Relaxed structures: MgTaN2

In MgTaN2, every Mg atom was replaced by Cu, Zn or Cd. Each began in the structure of MgTaN2, and the atoms and the lattice relaxed within its symmetry.

MgTaN2 (P4/mmm), relaxed in rMS-RPBEl (VASP):
{"group": "P4/mmm", "cell": {"a": 3.096, "c": 4.283}, "sites": [["Mg", "1a", 0, 0, 0], ["N", "1b", 0, 0, 0.5], ["N", "1c", 0.5, 0.5, 0], ["Ta", "1d", 0.5, 0.5, 0.5]]}

CuTaN2 (P4/mmm), unstable to distortion according to a learned potential, relaxed in r2SCAN (our DFT code):
{"group": "P4/mmm", "cell": {"a": 3.098, "c": 4.18}, "sites": [["Cu", "1a", 0, 0, 0], ["N", "1b", 0, 0, 0.5], ["N", "1c", 0.5, 0.5, 0], ["Ta", "1d", 0.5, 0.5, 0.5]]}

CuTaN2 (P4/mmm), unstable to distortion according to a learned potential, relaxed in PBEsol (our DFT code):
{"group": "P4/mmm", "cell": {"a": 3.074, "c": 4.186}, "sites": [["Cu", "1a", 0, 0, 0], ["N", "1b", 0, 0, 0.5], ["N", "1c", 0.5, 0.5, 0], ["Ta", "1d", 0.5, 0.5, 0.5]]}

CuTaN2 (P4/mmm), unstable to distortion according to a learned potential, relaxed in rMS-RPBEl (VASP):
{"group": "P4/mmm", "cell": {"a": 3.101, "c": 4.201}, "sites": [["Cu", "1a", 0, 0, 0], ["N", "1b", 0, 0, 0.5], ["N", "1c", 0.5, 0.5, 0], ["Ta", "1d", 0.5, 0.5, 0.5]]}

ZnTaN2 (P4/mmm), relaxed in PBEsol (our DFT code):
{"group": "P4/mmm", "cell": {"a": 3.067, "c": 4.314}, "sites": [["N", "1b", 0, 0, 0.5], ["N", "1c", 0.5, 0.5, 0], ["Ta", "1d", 0.5, 0.5, 0.5], ["Zn", "1a", 0, 0, 0]]}

ZnTaN2 (P4/mmm), relaxed in rMS-RPBEl (VASP):
{"group": "P4/mmm", "cell": {"a": 3.091, "c": 4.337}, "sites": [["N", "1b", 0, 0, 0.5], ["N", "1c", 0.5, 0.5, 0], ["Ta", "1d", 0.5, 0.5, 0.5], ["Zn", "1a", 0, 0, 0]]}

CdTaN2 (P4/mmm), unstable to distortion according to a learned potential, relaxed in PBEsol (our DFT code):
{"group": "P4/mmm", "cell": {"a": 3.188, "c": 4.53}, "sites": [["Cd", "1a", 0, 0, 0], ["N", "1b", 0, 0, 0.5], ["N", "1c", 0.5, 0.5, 0], ["Ta", "1d", 0.5, 0.5, 0.5]]}

CdTaN2 (P4/mmm), unstable to distortion according to a learned potential, relaxed in rMS-RPBEl (VASP):
{"group": "P4/mmm", "cell": {"a": 3.225, "c": 4.558}, "sites": [["Cd", "1a", 0, 0, 0], ["N", "1b", 0, 0, 0.5], ["N", "1c", 0.5, 0.5, 0], ["Ta", "1d", 0.5, 0.5, 0.5]]}

ZnTaN2 (P4/mmm), held on the lattice of MgTaN2, relaxed in r2SCAN (our DFT code):
{"group": "P4/mmm", "cell": {"a": 3.084, "c": 4.262}, "sites": [["N", "1b", 0, 0, 0.5], ["N", "1c", 0.5, 0.5, 0], ["Ta", "1d", 0.5, 0.5, 0.5], ["Zn", "1a", 0, 0, 0]]}

ZnTaN2 (P4/mmm), held on the lattice of MgTaN2, relaxed in PBEsol (our DFT code):
{"group": "P4/mmm", "cell": {"a": 3.072, "c": 4.26}, "sites": [["N", "1b", 0, 0, 0.5], ["N", "1c", 0.5, 0.5, 0], ["Ta", "1d", 0.5, 0.5, 0.5], ["Zn", "1a", 0, 0, 0]]}

ZnTaN2 (P4/mmm), held on the lattice of MgTaN2, relaxed in rMS-RPBEl (VASP):
{"group": "P4/mmm", "cell": {"a": 3.096, "c": 4.283}, "sites": [["N", "1b", 0, 0, 0.5], ["N", "1c", 0.5, 0.5, 0], ["Ta", "1d", 0.5, 0.5, 0.5], ["Zn", "1a", 0, 0, 0]]}
